Computed properties of Na2SeS (P4/mmm)

The starting structure is that of NaS (R-3m), with 1/2 of the S replaced by Se in one ordered arrangement.

Structure relaxed by PBE in the program VASP. Relaxed separately: the machine-learned potential SevenNet-l3i5.

Computing times, on virtual CPUs of a shared server
Method | k-points | One run
PBE (VASP) | 13×13×13 | 2.2 min on 1 CPU
r2SCAN (VASP) | 13×13×13 | 12 min on 1 CPU
SevenNet-l3i5 | n/a | under 1 s on 1 CPU
One run is the wall time to compute the 4-atom cell from scratch, at fixed geometry with those k-points, plus any analysis of its bands, orbitals and charges, which differs between methods.

A machine-learned potential finds that this structure, once disturbed, distorts and gains at least 117 meV per atom. The density of states is a broadened average over interpolated bands, and can be 20% or more from the value at the Fermi level itself. The formation energy's elemental references include the S8 molecule. The Fermi velocity is from interpolated bands, which at times puts it 10 to 20% too low.

The crystal is tetragonal (P4/mmm). Its primitive cell in JSON:
{"lattice_angstrom": [[2.2039, -2.2426, -0.4145], [2.2039, 2.2426, -0.4145], [-2.897, 0.0, 8.8627]], "species": ["Na", "Na", "S", "Se"], "fractional": [[0.7744, 0.7744, 0.7744], [0.2256, 0.2256, 0.2256], [0.5, 0.5, 0.0], [0.0, 0.0, 0.5]]}

At 0 K, local-orbital PBEsol in the program SIESTA finds it unstable against strain.

Property | Method and value
Formation energy (eV/atom) | PBE gives −0.625, SevenNet-l3i5 gives −0.641
Volume per atom (Å³) | PBE gives 20.56, SevenNet-l3i5 gives 20.15
Density of states at E_F (states/eV per atom) | PBE gives 0.31
Highest phonon at Γ (cm⁻¹) | SevenNet-l3i5 gives 241
Mean Fermi velocity (10⁵ m/s) | PBE gives 9.4

It has no band gap in PBE, and the states at the Fermi level are mainly S p and Se p.